Relaxed structures: Zn2SeTe

Biaxial strain was applied to Zn2SeTe in the (100) plane. Positive strain is tensile. Indices refer to the conventional cell of the ordered crystal (P2). The atoms and the rest of the lattice relaxed, so that the only stress is the imposed one.

Zn2SeTe (P2), -1.2% biaxial strain in the (100) plane, relaxed in PBEsol:
{"group": "P2", "cell": {"a": 7.183, "b": 4.058, "c": 9.164, "beta": 90.14}, "sites": [["Se", "1a", 0, 0.4827, 0], ["Se", "2e", 0.2463, 0.7574, 0.6677], ["Te", "1c", 0.5, 0.0139, 0], ["Te", "2e", 0.2449, 0.2422, 0.336], ["Zn", "1b", 0, 0.548, 0.5], ["Zn", "1d", 0.5, 0.9561, 0.5], ["Zn", "2e", 0.2387, 0.7379, 0.1548], ["Zn", "2e", 0.2396, 0.2622, 0.8242]]}

Zn2SeTe (P2), +1.2% biaxial strain in the (100) plane, relaxed in PBEsol:
{"group": "P2", "cell": {"a": 7.036, "b": 4.156, "c": 9.387, "beta": 90.24}, "sites": [["Se", "1a", 0, 0.4839, 0], ["Se", "2e", 0.2465, 0.757, 0.6676], ["Te", "1c", 0.5, 0.0131, 0], ["Te", "2e", 0.2449, 0.2426, 0.3341], ["Zn", "1b", 0, 0.5428, 0.5], ["Zn", "1d", 0.5, 0.9582, 0.5], ["Zn", "2e", 0.2387, 0.7376, 0.1571], ["Zn", "2e", 0.2402, 0.2638, 0.8218]]}

Zn2SeTe (P2), +2.4% biaxial strain in the (100) plane, relaxed in PBEsol:
{"group": "P2", "cell": {"a": 6.964, "b": 4.206, "c": 9.498, "beta": 90.3}, "sites": [["Se", "1a", 0, 0.4846, 0], ["Se", "2e", 0.2466, 0.7566, 0.6676], ["Te", "1c", 0.5, 0.0128, 0], ["Te", "2e", 0.2448, 0.2428, 0.3331], ["Zn", "1b", 0, 0.5404, 0.5], ["Zn", "1d", 0.5, 0.9588, 0.5], ["Zn", "2e", 0.2387, 0.7376, 0.158], ["Zn", "2e", 0.2405, 0.2648, 0.8208]]}

Zn2SeTe (P2), +2.4% biaxial strain in the (100) plane, other dimensions held, relaxed in PBEsol:
{"group": "P2", "cell": {"a": 7.109, "b": 4.206, "c": 9.498, "beta": 90.19}, "sites": [["Se", "1a", 0, 0.4851, 0], ["Se", "2e", 0.2462, 0.7568, 0.667], ["Te", "1c", 0.5, 0.012, 0], ["Te", "2e", 0.2447, 0.2422, 0.3334], ["Zn", "1b", 0, 0.5392, 0.5], ["Zn", "1d", 0.5, 0.9624, 0.5], ["Zn", "2e", 0.2386, 0.7369, 0.1569], ["Zn", "2e", 0.2409, 0.2648, 0.8217]]}
